Crystal record: K2SnGeBr6 (Pm)

K2SnGeBr6 was modelled from RbGeCl3 (P21/m) by replacing 50% of the Ge by Sn in an ordered pattern, then replacing Rb by K, then replacing Cl by Br.

r2SCAN: meta-GGA DFT (VASP), gave the structure
HSE06@PBE: hybrid DFT (GPAW), at the r2SCAN geometry
PBEsol: plane-wave DFT (GPAW), relaxed for itself
PET-MAD-S 1.6: machine-learned potential, relaxed for itself

Computing times, on virtual CPUs of a shared Intel Xeon server
Method | k-points | One run
r2SCAN (VASP) | 5×4×3 | not given
r2SCAN (GPAW) | 5×4×3 | 6.2 min on 6 CPUs
PBEsol (GPAW) | 5×4×3 | 4 min on 2 CPUs
HSE06@PBE (GPAW) | 3×2×2 | 67 s on 4 CPUs
PET-MAD-S 1.6 | n/a | under 1 s on 1 CPU
One run is the wall time to compute the 10-atom cell from scratch, at fixed geometry with those k-points, plus any analysis of its bands, orbitals and charges, which differs between methods.

The formation energy's elemental references include the Br2 molecule.

The crystal is monoclinic (Pm). Its primitive cell in extended XYZ format, in Å:
10
Lattice="0 1.7117 5.7657 -7.5153 0 0 0 -8.1379 -0.0451" pbc="T T T"
Br -1.879 0.209 3.623
Br -5.636 -6.653 1.975
Br -3.769 -4.124 4.678
Br -7.453 -2.379 1.065
Br -7.503 -4.124 4.678
Br -3.82 -2.379 1.065
Sn -1.879 -0.658 0.436
Ge -5.636 -5.645 5.358
K -1.879 -5.029 1.848
K -5.636 -1.35 3.877

K has 7 Br at 3.38 to 3.58 Å; Sn has 3 Br at 2.67 to 2.71 Å; Ge has 3 Br at 2.48 to 2.50 Å.

Band gap (eV): r2SCAN gives 3.09, HSE06@PBE gives 3.40, PBEsol gives 2.16
Formation energy (eV/atom): r2SCAN gives −1.346, PBEsol gives −1.236, PET-MAD-S 1.6 gives −1.351
Volume per atom (Å³): r2SCAN gives 35.20, PBEsol gives 33.87, PET-MAD-S 1.6 gives 35.50

In r2SCAN the gap is indirect; the valence edge is mainly Br p and Sn s.

At 0 K, PET-MAD-S 1.6 finds it unstable, with imaginary vibration in a supercell of 80 atoms (down to 26i cm⁻¹).